SrCaPb2TeSeS2 (Pm)

SrCaPb2TeSeS2 was derived from SrCaSn2Te4 (P2/m) by replacing 75% of the Te by S in an ordered pattern, then replacing Sn by Pb, then replacing 33.3% of the S by Se in an ordered pattern.

HSE06: hybrid DFT (our DFT code), gave the structure
G0W0@r2SCAN: many-body GW (VASP), at the HSE06 geometry
r2SCAN: meta-GGA DFT (our DFT code), relaxed for itself

Computing times, on virtual CPUs of a shared Intel Xeon server
Method | k-points | One run
HSE06 (our DFT code) | 2×4×2 | 2.8 min on 1 CPU
r2SCAN (our DFT code) | 4×7×4 | 3.3 min on 1 CPU
mBJ (VASP) | 4×7×4 | not given
r2SCAN-L (VASP) | 4×7×4 | not given
HSEsol (VASP) | 2×4×2 | not given
G0W0@r2SCAN (VASP) | 2×3×2 | not given
evGW0@r2SCAN (VASP) | 2×3×2 | not given
One run is the wall time to compute the 8-atom cell from scratch, at fixed geometry with those k-points, plus any analysis of its bands, orbitals and charges, which differs between methods. Semilocal runs correct the energies, forces and stresses of HSE06 (our DFT code) for a coarse k-mesh, and a single run's time leaves them out.

The G0W0@r2SCAN gap is rough, as its basis and k-mesh aren't fully converged. Spin-orbit coupling is left out of the properties listed below, though the crystal holds Pb and Te. The formation energy's elemental references include the S8 molecule. The HSE06 k-mesh is coarse, which can put its gap about 0.05 eV off.

The crystal is monoclinic (Pm). Its primitive cell in extended XYZ format, in Å:
8
Lattice="7.5068 0 0.0186 0 4.3395 0 -2.4801 0 7.1687" pbc="T T T"
Ca 3.71 2.17 0.171
Sr 0.025 0 0.203
Pb -1.162 2.17 3.66
Pb 2.537 0 3.388
Se 0.016 0 5.411
S 4.896 0 1.683
S 1.339 2.17 1.688
Te 3.719 2.17 5.358

At 0 K, HSE06 finds no imaginary vibration at the zone centre. Its HSE06 energy of mixing from SrCaPb2TeS3 and SrCaPb2TeSe3 in the Pm structure is −9 meV/atom.

Method | Band gap (eV) | Formation energy (eV/atom) | Volume per atom (Å³) | Harmonic-mean electron mass (m_e)
HSE06 | 2.17 | −1.325 | 29.22 | n/a
G0W0@r2SCAN | 2.40 | n/a | n/a | n/a
r2SCAN | 1.94 | −1.432 | 29.26 | 0.277

In HSE06 the gap is direct. The self-consistent evGW0@r2SCAN in the program VASP gives a band gap of 2.41 eV.